Relaxed structures: InAl3P2Sb2

In InAl3P2Sb2, every Sb atom was replaced by As or Bi. Each began in the structure of InAl3P2Sb2, and the atoms and the lattice relaxed within its symmetry.

InAl3P2As2 (Cmm2), relaxed in r2SCAN:
{"group": "Cmm2", "cell": {"a": 8.017, "b": 8.041, "c": 5.68}, "sites": [["Al", "2a", 0, 0, 0.9903], ["Al", "4c", 0.25, 0.25, 0.5079], ["As", "4d", 0.2388, 0, 0.261], ["In", "2b", 0, 0.5, 0.9931], ["P", "4e", 0, 0.2395, 0.7394]]}

InAl3P2Bi2 (Cmm2), relaxed in PBEsol:
{"group": "Cmm2", "cell": {"a": 8.385, "b": 8.477, "c": 6.035}, "sites": [["Al", "2a", 0, 0, 0.9559], ["Al", "4c", 0.25, 0.25, 0.5339], ["Bi", "4d", 0.2362, 0, 0.2601], ["In", "2b", 0, 0.5, 0.9741], ["P", "4e", 0, 0.2418, 0.741]]}

InAl3P2As2 (Cmm2), held on the lattice of InAl3P2Sb2, relaxed in r2SCAN:
{"group": "Cmm2", "cell": {"a": 8.328, "b": 8.392, "c": 5.935}, "sites": [["Al", "2a", 0, 0, 0.9903], ["Al", "4c", 0.25, 0.25, 0.5075], ["As", "4d", 0.2397, 0, 0.2604], ["In", "2b", 0, 0.5, 0.9934], ["P", "4e", 0, 0.24, 0.7402]]}

InAl3P2As2 (Cmm2), held on the lattice of InAl3P2Sb2, relaxed in PBEsol:
{"group": "Cmm2", "cell": {"a": 8.302, "b": 8.361, "c": 5.913}, "sites": [["Al", "2a", 0, 0, 0.9896], ["Al", "4c", 0.25, 0.25, 0.5079], ["As", "4d", 0.2397, 0, 0.2602], ["In", "2b", 0, 0.5, 0.9933], ["P", "4e", 0, 0.2404, 0.7405]]}
